Relaxed structures: Al3BAs4

In Al3BAs4, every As atom was replaced by P or Sb. Each began in the structure of Al3BAs4, and the atoms and the lattice relaxed within its symmetry.

Al3BP4 (R3m), relaxed in LDA (VASP):
{"group": "R3m", "cell": {"a": 3.681, "c": 36.737}, "sites": [["Al", "3a", 0, 0, 0.2453], ["Al", "3a", 0, 0, 0.7541], ["Al", "3a", 0, 0, 0.9997], ["B", "3a", 0, 0, 0.4983], ["P", "3a", 0, 0, 0.1811], ["P", "3a", 0, 0, 0.445], ["P", "3a", 0, 0, 0.6904], ["P", "3a", 0, 0, 0.936]]}

Al3BSb4 (R3m), relaxed in LDA (VASP):
{"group": "R3m", "cell": {"a": 4.167, "c": 41.494}, "sites": [["Al", "3a", 0, 0, 0.2457], ["Al", "3a", 0, 0, 0.7537], ["Al", "3a", 0, 0, 0.9997], ["B", "3a", 0, 0, 0.4989], ["Sb", "3a", 0, 0, 0.1816], ["Sb", "3a", 0, 0, 0.4442], ["Sb", "3a", 0, 0, 0.6901], ["Sb", "3a", 0, 0, 0.9361]]}

Al3BP4 (R3m), held on the lattice of Al3BAs4, relaxed in LDA (VASP):
{"group": "R3m", "cell": {"a": 3.835, "c": 38.134}, "sites": [["Al", "3a", 0, 0, 0.0002], ["Al", "3a", 0, 0, 0.2458], ["Al", "3a", 0, 0, 0.7546], ["B", "3a", 0, 0, 0.4972], ["P", "3a", 0, 0, 0.1812], ["P", "3a", 0, 0, 0.4448], ["P", "3a", 0, 0, 0.6903], ["P", "3a", 0, 0, 0.9359]]}
